Relaxed structures: RbCl

A uniaxial stress strained RbCl along [110]. Positive strain is tensile. The atoms and the rest of the lattice relaxed, so that the only stress is the imposed one.

RbCl (Pm-3m), +1.2% uniaxial strain along [110], relaxed in PBEsol (VASP):
{"group": "Cmmm", "cell": {"a": 5.466, "b": 5.564, "c": 3.884}, "sites": [["Cl", "2c", 0, 0.5, 0.5], ["Rb", "2a", 0, 0, 0]]}

RbCl (Pm-3m), +2.4% uniaxial strain along [110], relaxed in PBEsol (VASP):
{"group": "Cmmm", "cell": {"a": 5.436, "b": 5.63, "c": 3.883}, "sites": [["Cl", "2c", 0, 0.5, 0.5], ["Rb", "2a", 0, 0, 0]]}

RbCl (Pm-3m), +3.6% uniaxial strain along [110], relaxed in PBEsol (VASP):
{"group": "Cmmm", "cell": {"a": 5.407, "b": 5.696, "c": 3.883}, "sites": [["Cl", "2c", 0, 0.5, 0.5], ["Rb", "2a", 0, 0, 0]]}

RbCl (Pm-3m), +3.6% uniaxial strain along [110], other dimensions held, relaxed in PBEsol (VASP):
{"group": "Cmmm", "cell": {"a": 5.498, "b": 5.696, "c": 3.888}, "sites": [["Cl", "2c", 0, 0.5, 0.5], ["Rb", "2a", 0, 0, 0]]}
